Relaxed structures: Bi3O4I

In Bi3O4I, a fraction x of the I atoms was replaced by Cl. Every composition used one cell of 16 atoms with 2 of these sites, and the atoms and the lattice relaxed.

Bi3O4I (P4/mmm), relaxed in HSE06 (VASP):
{"group": "P4/mmm", "cell": {"a": 3.964, "c": 9.746}, "sites": [["Bi", "1a", 0, 0, 0], ["Bi", "2h", 0.5, 0.5, 0.2595], ["I", "1b", 0, 0, 0.5], ["O", "4i", 0, 0.5, 0.1512]]}

Bi6O8ICl (I4/mmm), relaxed in PBEsol (VASP):
{"group": "I4/mmm", "cell": {"a": 5.576, "c": 18.633}, "sites": [["Bi", "4e", 0, 0, 0.2485], ["Bi", "8g", 0, 0.5, 0.1128], ["Cl", "2a", 0, 0, 0], ["I", "2b", 0, 0, 0.5], ["O", "16m", 0.2489, 0.2489, 0.1707]]}

Bi6O8ICl (I4/mmm), relaxed in r2SCAN (VASP):
{"group": "I4/mmm", "cell": {"a": 5.598, "c": 18.968}, "sites": [["Bi", "4e", 0, 0, 0.2469], ["Bi", "8g", 0, 0.5, 0.1151], ["Cl", "2a", 0, 0, 0], ["I", "2b", 0, 0, 0.5], ["O", "16m", 0.2481, 0.2481, 0.1717]]}

Bi3O4Cl (P4/mmm), relaxed in HSE06 (VASP):
{"group": "P4/mmm", "cell": {"a": 3.912, "c": 9.13}, "sites": [["Bi", "1a", 0, 0, 0], ["Bi", "2h", 0.5, 0.5, 0.281], ["Cl", "1b", 0, 0, 0.5], ["O", "4i", 0, 0.5, 0.163]]}
